Relaxed structures: RbYF4

Superlattices of RbYF4 and AgYF4 were built with (10-10) interfaces. Each has n planes of Rb and then n of Ag, and n was varied. Indices refer to the conventional cell of the ordered crystal (R-3m). Each stands free: its atoms and lattice relaxed, so the two kinds of layer share one in-plane lattice. The two pure crystals are given unstrained, in the same structure.

AgYF4 (R-3m), relaxed in PBEsol (VASP):
{"group": "R-3m", "cell": {"a": 3.914, "c": 19.482}, "sites": [["Ag", "3b", 0, 0, 0.5], ["F", "6c", 0, 0, 0.1105], ["F", "6c", 0, 0, 0.3577], ["Y", "3a", 0, 0, 0]]}
